Relaxed structures: CuInGa3

Films of CuInGa3 with (010) faces were cut to different thicknesses. Each has the bulk's composition, and bare surfaces. Indices refer to the conventional cell of the ordered crystal (P21/m). The in-plane lattice was held at the bulk's, and all atoms relaxed.

CuInGa3 (P21/m), relaxed in PBEsol:
{"group": "P2_1/m", "cell": {"a": 6.367, "b": 3.901, "c": 7.544, "beta": 110.38}, "sites": [["Cu", "2e", 0.0026, 0.75, 0.2501], ["Ga", "2e", 0.1474, 0.25, 0.4804], ["Ga", "2e", 0.1653, 0.25, 0.101], ["Ga", "2e", 0.4174, 0.75, 0.3442], ["In", "2e", 0.3398, 0.75, 0.8452]]}

CuInGa3 (P21/m), relaxed in r2SCAN+SOC:
{"group": "P2_1/m", "cell": {"a": 6.339, "b": 3.936, "c": 7.64, "beta": 111.2}, "sites": [["Cu", "2e", 0.0047, 0.75, 0.2496], ["Ga", "2e", 0.1436, 0.25, 0.4793], ["Ga", "2e", 0.1669, 0.25, 0.1019], ["Ga", "2e", 0.4214, 0.75, 0.3373], ["In", "2e", 0.3386, 0.75, 0.8474]]}

The (010) surface of CuInGa3 (P21/m), 3.9 Å film, relaxed in r2SCAN:
10
Lattice="7.63 0.0099 0 -2.3027 5.9143 0 0 0 14.9461" pbc="T T F"
In 0.702 4.066 5.732
Ga 3.947 0.768 6.279
Ga 3.432 3.247 6.448
Cu 3.728 5.567 7.261
Ga 5.832 4.098 7.414
Ga -0.505 1.826 7.533
Cu 1.599 0.357 7.685
Ga 1.895 2.677 8.498
Ga 1.38 5.156 8.667
In 4.626 1.858 9.214

The (010) surface of CuInGa3 (P21/m), 3.9 Å film, relaxed in PBEsol:
10
Lattice="7.5435 0.0446 0 -2.2497 5.9549 0 0 0 14.9461" pbc="T T F"
In 0.694 4.173 5.81
Ga 3.926 0.834 6.259
Ga 3.406 3.335 6.45
Cu 3.69 5.641 7.305
Ga -0.487 1.824 7.459
Ga 5.781 4.176 7.487
Cu 1.604 0.358 7.641
Ga 1.888 2.664 8.496
Ga 1.368 5.165 8.687
In 4.599 1.827 9.136

The (010) surface of CuInGa3 (P21/m), 3.9 Å film, relaxed in r2SCAN+SOC:
10
Lattice="7.6389 0.0134 0 -2.3026 5.9049 0 0 0 14.9461" pbc="T T F"
In 0.7 4.06 5.742
Ga 3.948 0.768 6.278
Ga 3.433 3.246 6.445
Cu 3.73 5.563 7.263
Ga 5.834 4.097 7.414
Ga -0.498 1.822 7.532
Cu 1.606 0.355 7.684
Ga 1.903 2.672 8.501
Ga 1.389 5.15 8.668
In 4.637 1.859 9.204

The (010) surface of CuInGa3 (P21/m), 5.8 Å film, relaxed in r2SCAN:
15
Lattice="7.63 0.0099 0 -2.3027 5.9143 0 0 0 16.8922" pbc="T T F"
Ga 3.409 0.828 6.334
In -0.186 4.065 6.253
Ga 3.478 3.436 6.623
Ga 0.294 1.09 6.681
Cu 3.461 5.855 6.842
Cu 1.899 0.004 8.446
In 5.592 2.068 8.446
Ga 1.756 2.419 8.446
Ga 5.113 4.768 8.446
Ga 1.813 4.969 8.446
Cu 3.461 5.855 10.05
Ga 0.294 1.09 10.211
Ga 3.478 3.436 10.269
Ga 3.409 0.828 10.558
In -0.186 4.065 10.64

The (010) surface of CuInGa3 (P21/m), 5.8 Å film, relaxed in PBEsol:
15
Lattice="7.5435 0.0446 0 -2.2497 5.9549 0 0 0 16.8922" pbc="T T F"
Ga 3.343 0.845 6.295
In -0.188 4.004 6.46
Ga 3.46 3.52 6.554
Ga 0.328 1.098 6.688
Cu 3.454 5.952 6.789
Cu 1.896 0.037 8.446
In 5.405 2.083 8.446
Ga 1.845 2.461 8.446
Ga 5.05 4.86 8.446
Ga 1.879 5.053 8.446
Cu 3.454 5.952 10.103
Ga 0.328 1.098 10.204
Ga 3.46 3.52 10.338
In -0.188 4.004 10.433
Ga 3.343 0.845 10.597

The (010) surface of CuInGa3 (P21/m), 5.8 Å film, relaxed in r2SCAN+SOC:
15
Lattice="7.6389 0.0134 0 -2.3026 5.9049 0 0 0 16.8922" pbc="T T F"
Ga 3.415 0.824 6.333
In -0.185 4.058 6.267
Ga 3.489 3.431 6.619
Ga 0.289 1.096 6.687
Cu 3.47 5.848 6.843
Cu 1.9 0.005 8.446
In 5.59 2.066 8.446
Ga 1.766 2.418 8.446
Ga 5.122 4.765 8.446
Ga 1.82 4.965 8.446
Cu 3.47 5.848 10.049
Ga 0.289 1.096 10.205
Ga 3.489 3.431 10.274
Ga 3.415 0.824 10.56
In -0.185 4.058 10.625

The (010) surface of CuInGa3 (P21/m), 7.8 Å film, relaxed in r2SCAN:
20
Lattice="7.63 0.0099 0 -2.3027 5.9143 0 0 0 18.8383" pbc="T T F"
Ga 3.355 0.682 6.242
In -0.066 3.834 6.447
Ga 3.539 3.339 6.496
Ga 0.523 0.654 6.555
Cu 3.486 5.753 6.763
In 5.547 2.006 8.307
Ga 1.867 2.341 8.427
Ga 1.887 4.973 8.475
Ga 5.053 4.767 8.585
Cu -0.397 5.839 8.63
Cu 5.725 0.085 10.208
Ga 0.275 1.157 10.253
Ga 3.44 0.951 10.364
Ga 3.46 3.583 10.411
In -0.22 3.918 10.531
Cu 1.841 0.171 12.075
Ga 1.788 2.585 12.342
Ga 4.804 5.271 12.283
In 5.393 2.09 12.391
Ga 1.972 5.243 12.596

The (010) surface of CuInGa3 (P21/m), 7.8 Å film, relaxed in PBEsol:
20
Lattice="7.5435 0.0446 0 -2.2497 5.9549 0 0 0 18.8383" pbc="T T F"
Ga 3.314 0.717 6.271
Ga 0.503 0.712 6.528
Ga 3.515 3.428 6.488
In -0.149 3.857 6.573
Cu 3.459 5.864 6.762
In 5.474 2.059 8.365
Ga 1.855 2.378 8.415
Ga 1.91 5.026 8.47
Ga 4.997 4.874 8.57
Cu -0.363 5.91 8.608
Cu 5.656 0.089 10.231
Ga 0.296 1.126 10.268
Ga 3.384 0.974 10.368
Ga 3.439 3.622 10.423
In -0.181 3.941 10.473
Cu 1.835 0.135 12.076
In 5.443 2.143 12.265
Ga 4.791 5.287 12.311
Ga 1.778 2.571 12.351
Ga 1.98 5.282 12.568

The (010) surface of CuInGa3 (P21/m), 7.8 Å film, relaxed in r2SCAN+SOC:
20
Lattice="7.6389 0.0134 0 -2.3026 5.9049 0 0 0 18.8383" pbc="T T F"
Ga 3.358 0.678 6.241
Ga 3.546 3.336 6.495
In -0.064 3.825 6.451
Ga 0.523 0.652 6.555
Cu 3.494 5.749 6.765
In 5.552 2.009 8.309
Ga 1.872 2.338 8.425
Ga 1.893 4.969 8.475
Ga 5.06 4.765 8.588
Cu -0.394 5.827 8.63
Cu 5.731 0.092 10.208
Ga 0.276 1.154 10.251
Ga 3.443 0.95 10.364
Ga 3.464 3.58 10.413
In -0.216 3.909 10.529
Cu 1.842 0.169 12.073
Ga 1.791 2.582 12.344
Ga 4.813 5.267 12.284
In 5.4 2.093 12.387
Ga 1.978 5.241 12.597
